BeCu3Se2Te2 (C2)

This crystal was derived from Be2SeTe (I-42d) by replacing 75% of the Be by Cu in an ordered pattern.

How was it computed?
We optimised the atoms and lattice with plane-wave r2SCAN in VASP, keeping the symmetry. For comparison we relaxed it with PBEsol (VASP) and the machine-learned potential PET-MAD-S 1.6.

Computing times, on virtual CPUs of a shared Intel Xeon server
Method | k-points | One run
r2SCAN (VASP) | 9×9×9 | not given
PBEsol (VASP) | 9×9×9 | not given
MGGAC (VASP) | 9×9×9 | not given
HSE06 (VASP) | 8×8×8 | not given
PET-MAD-S 1.6 | n/a | under 1 s on 1 CPU
PBEsol+DMFT (w2dynamics) | 6×6×6 | 16 min on 8 CPUs
One run is the wall time to compute the 8-atom cell from scratch, at fixed geometry with those k-points, plus any analysis of its bands, orbitals and charges, which differs between methods. HSE06 (VASP) takes its exact exchange from every second k-point along each axis. DMFT's k-points and times are for primitive cells, which can have fewer atoms, and one run covers its bands and all the iterations of its loop.

Optical values are for the mean permittivity over polarisations, from direct transitions, broadened by 0.1 eV or more, and lack excitons, local fields and phonons. They have a k-mesh of their own (14×14×14), which can leave them a few per cent off. Free electrons have Gaussian fillings of 0.2 eV here, and an assumed damping of 0.1 eV. In tests on known metals, the reflectance of orange or red light was typically 5 points off, but up to 30 in coloured ones such as copper and gold. A good reflector's index mostly follows from the damping, and can be several times off. In tests on known crystals, the index and extinction at 193 nm were typically 0.1 off, and at times 0.6.

What does the calculation predict?
Formation energy (eV/atom): r2SCAN gives −0.248, PBEsol gives −0.159, PET-MAD-S 1.6 gives −0.251
Volume per atom (Å³): r2SCAN gives 21.74, PBEsol gives 21.22, PET-MAD-S 1.6 gives 21.78
Reflectance at 589 nm (%): r2SCAN gives 61.4, PBEsol gives 55.8
Refractive index at 589 nm: r2SCAN gives 0.44, PBEsol gives 0.50
Extinction coefficient at 193 nm: r2SCAN gives 1.74, PBEsol gives 1.79

It has no band gap in r2SCAN, and the states at the Fermi level are mainly Cu d and Te p. It has none in HSE06 either. Dynamical mean-field theory (PBEsol+DMFT in w2dynamics; U = 9.4 eV and J = 0.98 eV on Cu d; a static U of 3 eV on Se p and 2 eV on Te p) describes the paramagnet at 600 K. Such results depend on U and J, and some true Mott insulators stay metals. The paramagnet is a Fermi liquid. It has a mass enhancement of 1.0 and no large unscreened d moment.

What is known of its stability?
At 0 K, PET-MAD-S 1.6 finds no imaginary vibration in a supercell of 64 atoms. Its r2SCAN energy of mixing from Be2SeTe and Cu2SeTe in the I-42d structure is +18 meV/atom.

Where are the atoms?
The crystal is monoclinic (C2). Its primitive cell in POSCAR format:
BeCu3Se2Te2
1.0
-2.7844 2.7376 5.6008
2.7844 -2.819 5.642
2.7844 2.819 -5.642
Cu Be Se Te
3 1 2 2
Direct
0.5936 0.6228 0.4665
0.375 0.8497 0.9747
0.1564 0.1228 0.5292
0.875 0.4033 0.0283
0.2308 0.7338 0.4791
0.5192 0.4983 0.003
0.7525 0.2562 0.5156
0.9975 0.013 0.0037